Relaxed structures: CaNiIn2

In CaNiIn2, a fraction x of the Ni atoms was replaced by Au. Every composition used one cell of 8 atoms with 2 of these sites, and the atoms and the lattice relaxed.

CaNiIn2 (Cmcm), relaxed in optPBE-vdW (VASP):
{"group": "Cmcm", "cell": {"a": 4.351, "b": 10.541, "c": 7.676}, "sites": [["Ca", "4c", 0, 0.0614, 0.75], ["In", "8f", 0, 0.351, 0.5517], ["Ni", "4c", 0, 0.2184, 0.25]]}

CaNiIn2 (Cmcm), relaxed in HSE06 (our DFT code):
{"group": "Cmcm", "cell": {"a": 4.332, "b": 10.373, "c": 7.63}, "sites": [["Ca", "4c", 0, 0.0585, 0.75], ["In", "8f", 0, 0.3478, 0.5535], ["Ni", "4c", 0, 0.2197, 0.25]]}

CaNiIn2 (Cmcm), relaxed in HSE03 (our DFT code):
{"group": "Cmcm", "cell": {"a": 4.335, "b": 10.395, "c": 7.632}, "sites": [["Ca", "4c", 0, 0.0586, 0.75], ["In", "8f", 0, 0.3479, 0.5534], ["Ni", "4c", 0, 0.2196, 0.25]]}

Ca2NiAuIn4 (Amm2), relaxed in PBEsol (our DFT code):
{"group": "Amm2", "cell": {"a": 7.634, "b": 4.378, "c": 10.524}, "sites": [["Au", "2b", 0.5, 0, 0.7833], ["Ca", "2a", 0, 0, 0.9359], ["Ca", "2b", 0.5, 0, 0.0689], ["In", "4c", 0.1884, 0, 0.6426], ["In", "4c", 0.2878, 0, 0.3557], ["Ni", "2a", 0, 0, 0.2154]]}

Ca2NiAuIn4 (Amm2), relaxed in optPBE-vdW (VASP):
{"group": "Amm2", "cell": {"a": 7.868, "b": 4.423, "c": 10.775}, "sites": [["Au", "2b", 0.5, 0, 0.7823], ["Ca", "2a", 0, 0, 0.9362], ["Ca", "2b", 0.5, 0, 0.0683], ["In", "4c", 0.1886, 0, 0.6419], ["In", "4c", 0.2862, 0, 0.3565], ["Ni", "2a", 0, 0, 0.2164]]}

Ca2NiAuIn4 (Amm2), relaxed in HSE06 (our DFT code):
{"group": "Amm2", "cell": {"a": 7.751, "b": 4.432, "c": 10.604}, "sites": [["Au", "2b", 0.5, 0, 0.7819], ["Ca", "2a", 0, 0, 0.938], ["Ca", "2b", 0.5, 0, 0.0674], ["In", "4c", 0.1878, 0, 0.645], ["In", "4c", 0.2888, 0, 0.3532], ["Ni", "2a", 0, 0, 0.2162]]}

Ca2NiAuIn4 (Amm2), relaxed in HSE03 (our DFT code):
{"group": "Amm2", "cell": {"a": 7.762, "b": 4.434, "c": 10.624}, "sites": [["Au", "2b", 0.5, 0, 0.7819], ["Ca", "2a", 0, 0, 0.938], ["Ca", "2b", 0.5, 0, 0.0673], ["In", "4c", 0.1878, 0, 0.6449], ["In", "4c", 0.2886, 0, 0.3533], ["Ni", "2a", 0, 0, 0.2163]]}
